Relaxed structures: Hf2Se3Te

One point defect at a time was put into Hf2Se3Te: Se vacancy (site 1 of 3); Hf vacancy (next to 6 Se); O interstitial. The perfect cell has 24 atoms. Its lattice was held, and the atoms relaxed.

A neutral Se vacancy (site 1 of 3) in Hf2Se3Te (P21/m), 24-atom cell, spin-polarized, relaxed in PBE+D3(BJ) (VASP):
23
Lattice="-6.4866 3.7576 0.0074 6.4866 3.7576 -0.0074 0.0142 3.7576 -12.5554" pbc="T T T"
Hf -1.52 6.576 -12.535
Hf 1.612 8.455 -12.543
Hf -1.52 10.333 -12.535
Se -0.519 4.697 -10.967
Se -0.519 8.455 -10.962
Te -3.724 6.598 -10.703
Te 2.763 6.553 -10.71
Se 0.493 2.829 -7.877
Se 0.493 6.565 -7.877
Se -2.696 4.697 -7.847
Hf 1.54 4.697 -6.278
Hf 1.601 8.455 -6.313
Hf -1.612 2.864 -6.242
Hf -1.612 6.53 -6.242
Se 2.683 6.556 -4.756
Se -0.547 4.697 -4.661
Se -3.804 6.596 -4.748
Se -0.571 8.455 -4.73
Te -2.696 4.697 -1.828
Te 3.79 4.697 -1.825
Se 0.585 2.829 -1.583
Se 0.585 6.565 -1.583
Hf 1.577 0.939 -0.026

A neutral Hf vacancy (next to 6 Se) in Hf2Se3Te (P21/m), 24-atom cell, relaxed in PBE+D3(BJ) (VASP):
23
Lattice="-6.4866 3.7576 0.0074 6.4866 3.7576 -0.0074 0.0142 3.7576 -12.5554" pbc="T T T"
Hf 1.583 4.697 -12.483
Hf -1.531 6.576 -12.47
Hf 1.583 8.455 -12.483
Hf -1.552 10.333 -12.49
Se -0.542 4.686 -10.905
Se -0.542 8.466 -10.905
Te 2.742 6.576 -10.659
Te -3.72 6.576 -10.595
Se 0.436 2.818 -7.891
Se -2.837 4.705 -7.751
Se 3.65 4.689 -7.758
Se 0.355 6.576 -7.805
Hf 1.38 4.582 -6.36
Hf 1.38 8.569 -6.36
Se 3.853 6.576 -6.177
Hf -1.605 6.576 -5.973
Se -3.947 6.576 -4.686
Se -0.528 4.717 -4.607
Se -0.528 8.434 -4.607
Te -2.724 4.675 -1.768
Te 3.763 4.719 -1.775
Se 0.574 2.818 -1.501
Se 0.568 6.576 -1.508

A neutral O interstitial in Hf2Se3Te (P21/m), 24-atom cell, relaxed in PBE+D3(BJ) (VASP):
25
Lattice="-6.4866 3.7576 0.0074 6.4866 3.7576 -0.0074 0.0142 3.7576 -12.5554" pbc="T T T"
Hf 1.586 4.716 -12.531
Hf 1.448 8.473 -12.394
Se -0.533 4.716 -10.971
Se -0.73 8.473 -11.019
Te 2.714 6.53 -10.634
Te -3.773 6.659 -10.626
Se 0.435 2.826 -7.873
Se -2.777 4.716 -7.896
Se 0.435 6.605 -7.873
Se 3.72 4.716 -7.839
Hf 1.592 8.473 -6.351
Hf 1.534 4.716 -6.314
Hf -1.715 6.568 -6.303
Hf 4.772 6.621 -6.31
Se 2.598 6.607 -4.755
Se -0.617 4.716 -4.708
Se -3.889 6.582 -4.748
Se -0.608 8.473 -4.718
Te 4.364 4.716 -2.417
Te -2.746 4.716 -1.838
Se 0.654 2.906 -1.527
Se 0.654 6.525 -1.527
O 3.483 4.716 -0.369
Hf -1.689 2.684 -0.093
Hf 4.798 2.99 -0.101
